Relaxed structures: RbLi2H3

The amount of Mg in RbLi2H3 was varied, by putting it in place of one Li atom in cells of 54, 24 and 12 atoms. In each cell the atoms and the lattice relaxed.

RbLi2H3 (P-3m1), relaxed in PBE (Quantum ESPRESSO):
{"group": "P-3m1", "cell": {"a": 3.339, "c": 8.429}, "sites": [["H", "1b", 0, 0, 0.5], ["H", "2d", "1/3", "2/3", 0.7665], ["Li", "2d", "1/3", "2/3", 0.3677], ["Rb", "1a", 0, 0, 0]]}

RbLi2H3 (P-3m1), relaxed in PBEsol (VASP):
{"group": "P-3m1", "cell": {"a": 3.289, "c": 8.356}, "sites": [["H", "1b", 0, 0, 0.5], ["H", "2d", "1/3", "2/3", 0.7668], ["Li", "2d", "1/3", "2/3", 0.3671], ["Rb", "1a", 0, 0, 0]]}

RbLi2H3 (P-3m1), relaxed in r2SCAN (GPAW):
{"group": "P-3m1", "cell": {"a": 3.322, "c": 8.5}, "sites": [["H", "1b", 0, 0, 0.5], ["H", "2d", "1/3", "2/3", 0.7685], ["Li", "2d", "1/3", "2/3", 0.3663], ["Rb", "1a", 0, 0, 0]]}

Mg substituting for Li in RbLi2H3 (P-3m1), 12.5% Mg, spin-polarized, relaxed in PBE (Quantum ESPRESSO):
{"group": "P3m1", "cell": {"a": 6.635, "c": 8.564}, "sites": [["H", "1a", 0, 0, 0.2373], ["H", "1b", "1/3", "2/3", 0.7503], ["H", "1c", "2/3", "1/3", 0.5107], ["H", "3d", 0.0045, 0.5023, 0.2458], ["H", "3d", 0.1508, 0.3017, 0.5052], ["H", "3d", 0.3135, 0.1568, 0.7596], ["Li", "1b", "1/3", "2/3", 0.346], ["Li", "3d", 0.3309, 0.1654, 0.3595], ["Li", "3d", 0.5031, 0.0062, 0.6334], ["Mg", "1a", 0, 0, 0.6376], ["Rb", "1c", "2/3", "1/3", 0.0034], ["Rb", "3d", 0.1667, 0.3334, 0.0014]]}

Mg substituting for Li in RbLi2H3 (P-3m1), 12.5% Mg, spin-polarized, relaxed in PBEsol (VASP):
{"group": "P3m1", "cell": {"a": 6.53, "c": 8.468}, "sites": [["H", "1a", 0, 0, 0.2393], ["H", "1b", "1/3", "2/3", 0.7537], ["H", "1c", "2/3", "1/3", 0.5084], ["H", "3d", 0.0016, 0.5008, 0.2435], ["H", "3d", 0.154, 0.308, 0.5055], ["H", "3d", 0.315, 0.1575, 0.76], ["Li", "1b", "1/3", "2/3", 0.3496], ["Li", "3d", 0.3359, 0.1679, 0.3581], ["Li", "3d", 0.5015, 0.003, 0.6343], ["Mg", "1a", 0, 0, 0.6378], ["Rb", "1c", "2/3", "1/3", 0.9989], ["Rb", "3d", 0.1665, 0.3329, 0.0026]]}

Mg substituting for Li in RbLi2H3 (P-3m1), 12.5% Mg, spin-polarized, relaxed in r2SCAN (GPAW):
{"group": "P3m1", "cell": {"a": 6.599, "c": 8.609}, "sites": [["H", "1a", 0, 0, 0.236], ["H", "1b", "1/3", "2/3", 0.7534], ["H", "1c", "2/3", "1/3", 0.5092], ["H", "3d", 0.0036, 0.5018, 0.2433], ["H", "3d", 0.1509, 0.3018, 0.5069], ["H", "3d", 0.3129, 0.1564, 0.7602], ["Li", "1b", "1/3", "2/3", 0.3449], ["Li", "3d", 0.3323, 0.1661, 0.3584], ["Li", "3d", 0.5025, 0.005, 0.6354], ["Mg", "1a", 0, 0, 0.6384], ["Rb", "1c", "2/3", "1/3", 0.0026], ["Rb", "3d", 0.1667, 0.3335, 0.001]]}

Mg substituting for Li in RbLi2H3 (P-3m1), 25% Mg, relaxed in PBE (Quantum ESPRESSO):
12
Lattice="3.3991 0 0 -1.6996 2.9437 0 0 0 16.955" pbc="T T T"
H 1.7 0.981 2.019
Li 0 1.962 2.973
H 0 0 4.337
Mg 1.7 0.981 5.449
H 0 1.962 6.385
Rb 0 0 8.557
H 1.7 0.981 10.517
Li 0 1.962 11.589
H 0 0 12.746
Li 1.7 0.981 13.795
H 0 1.962 14.977
Rb 0 0 16.866

Mg substituting for Li in RbLi2H3 (P-3m1), 25% Mg, relaxed in PBEsol (VASP):
12
Lattice="3.3475 0 0 -1.6738 2.899 0 0 0 16.7929" pbc="T T T"
H 1.674 0.966 2
Li 0 1.933 2.933
H 0 0 4.296
Mg 1.674 0.966 5.401
H 0 1.933 6.335
Rb 0 0 8.479
H 1.674 0.966 10.409
Li 0 1.933 11.475
H 0 0 12.619
Li 1.674 0.966 13.671
H 0 1.933 14.831
Rb 0 0 16.705

Mg substituting for Li in RbLi2H3 (P-3m1), 25% Mg, relaxed in r2SCAN (GPAW):
12
Lattice="3.3737 0 0 -1.6868 2.9217 0 0 0 17.0969" pbc="T T T"
H 1.687 0.974 2.025
Li 0 1.948 2.991
H 0 0 4.392
Mg 1.687 0.974 5.512
H 0 1.948 6.419
Rb 0 0 8.62
H 1.687 0.974 10.581
Li 0 1.948 11.67
H 0 0 12.854
Li 1.687 0.974 13.926
H 0 1.948 15.125
Rb 0 0 17.014
